Relaxed structures: K4ZnP2

In K4ZnP2, one P atom in 8 was replaced by Si, S or Se. All runs used one cell of 28 atoms, in which the atoms and the lattice relaxed.

Si substituting for P in K4ZnP2 (R-3m), 1 in 8, spin-polarized, relaxed in PBEsol (VASP):
{"group": "R3m", "cell": {"a": 11.202, "c": 26.159}, "sites": [["K", "3a", 0, 0, 0.2119], ["K", "3a", 0, 0, 0.3836], ["K", "3a", 0, 0, 0.6138], ["K", "3a", 0, 0, 0.79], ["K", "9b", 0.002, 0.501, 0.6159], ["K", "9b", 0.0054, 0.5027, 0.3837], ["K", "9b", 0.1678, 0.3355, 0.5416], ["K", "9b", 0.1701, 0.3401, 0.1267], ["P", "3a", 0, 0, 0.9117], ["P", "9b", 0.0013, 0.5006, 0.0847], ["P", "9b", 0.1671, 0.3342, 0.25], ["Si", "3a", 0, 0, 0.0836], ["Zn", "3a", 0, 0, 0.9961], ["Zn", "9b", 0.0002, 0.5001, 0.0006]]}

S substituting for P in K4ZnP2 (R-3m), 1 in 8, spin-polarized, relaxed in PBEsol (VASP):
{"group": "R3m", "cell": {"a": 11.178, "c": 26.016}, "sites": [["K", "3a", 0, 0, 0.1151], ["K", "3a", 0, 0, 0.2927], ["K", "3a", 0, 0, 0.7094], ["K", "3a", 0, 0, 0.8833], ["K", "9b", 0.0013, 0.5007, 0.7087], ["K", "9b", 0.0023, 0.5012, 0.8862], ["K", "9b", 0.1682, 0.3364, 0.4448], ["K", "9b", 0.1691, 0.3383, 0.6255], ["P", "3a", 0, 0, 0.4187], ["P", "9b", 0.1667, 0.3334, 0.7483], ["P", "9b", 0.167, 0.334, 0.9177], ["S", "3a", 0, 0, 0.5866], ["Zn", "3a", 0, 0, 0.5019], ["Zn", "9b", 0.0004, 0.5002, 0.4996]]}

Se substituting for P in K4ZnP2 (R-3m), 1 in 8, spin-polarized, relaxed in PBEsol (VASP):
{"group": "R3m", "cell": {"a": 11.208, "c": 26.166}, "sites": [["K", "3a", 0, 0, 0.2126], ["K", "3a", 0, 0, 0.3828], ["K", "3a", 0, 0, 0.6148], ["K", "3a", 0, 0, 0.7915], ["K", "9b", 0.0006, 0.5003, 0.2085], ["K", "9b", 0.0053, 0.5027, 0.3858], ["K", "9b", 0.1677, 0.3353, 0.9451], ["K", "9b", 0.1711, 0.3423, 0.1265], ["P", "3a", 0, 0, 0.915], ["P", "9b", 0.0002, 0.5001, 0.0844], ["P", "9b", 0.1668, 0.3337, 0.2492], ["Se", "3a", 0, 0, 0.0869], ["Zn", "3a", 0, 0, 0.9977], ["Zn", "9b", 0.0006, 0.5003, 0.0001]]}
